Relaxed structures: PtPdGe2

A uniaxial stress strained PtPdGe2 along [010]. Positive strain is tensile. Indices refer to the conventional cell of the ordered crystal (P21/m). The atoms and the rest of the lattice relaxed, so that the only stress is the imposed one.

PtPdGe2 (P21/m), -3% uniaxial strain along [010], relaxed in PBEsol (GPAW):
{"group": "P2_1/m", "cell": {"a": 5.816, "b": 3.535, "c": 6.196, "beta": 90.08}, "sites": [["Ge", "2e", 0.1871, 0.75, 0.5802], ["Ge", "2e", 0.314, 0.25, 0.0789], ["Pd", "2e", 0.0047, 0.75, 0.1889], ["Pt", "2e", 0.4974, 0.25, 0.693]]}

PtPdGe2 (P21/m), -1.5% uniaxial strain along [010], relaxed in PBEsol (GPAW):
{"group": "P2_1/m", "cell": {"a": 5.771, "b": 3.59, "c": 6.165, "beta": 90.1}, "sites": [["Ge", "2e", 0.1867, 0.75, 0.5827], ["Ge", "2e", 0.3146, 0.25, 0.082], ["Pd", "2e", 0.0044, 0.75, 0.1888], ["Pt", "2e", 0.497, 0.25, 0.6928]]}

PtPdGe2 (P21/m), +1.5% uniaxial strain along [010], relaxed in PBEsol (GPAW):
{"group": "P2_1/m", "cell": {"a": 5.696, "b": 3.699, "c": 6.099, "beta": 90.13}, "sites": [["Ge", "2e", 0.186, 0.75, 0.5879], ["Ge", "2e", 0.3159, 0.25, 0.0877], ["Pd", "2e", 0.0038, 0.75, 0.1887], ["Pt", "2e", 0.4965, 0.25, 0.6924]]}

PtPdGe2 (P21/m), +3% uniaxial strain along [010], relaxed in PBEsol (GPAW):
{"group": "P2_1/m", "cell": {"a": 5.661, "b": 3.754, "c": 6.066, "beta": 90.14}, "sites": [["Ge", "2e", 0.1857, 0.75, 0.5906], ["Ge", "2e", 0.3166, 0.25, 0.0905], ["Pd", "2e", 0.0037, 0.75, 0.1885], ["Pt", "2e", 0.4964, 0.25, 0.6922]]}

PtPdGe2 (P21/m), +3% uniaxial strain along [010], other dimensions held, relaxed in PBEsol (GPAW):
{"group": "P2_1/m", "cell": {"a": 5.733, "b": 3.754, "c": 6.133, "beta": 90.12}, "sites": [["Ge", "2e", 0.1888, 0.75, 0.5892], ["Ge", "2e", 0.3148, 0.25, 0.0891], ["Pd", "2e", 0.0018, 0.75, 0.1899], ["Pt", "2e", 0.4981, 0.25, 0.6937]]}
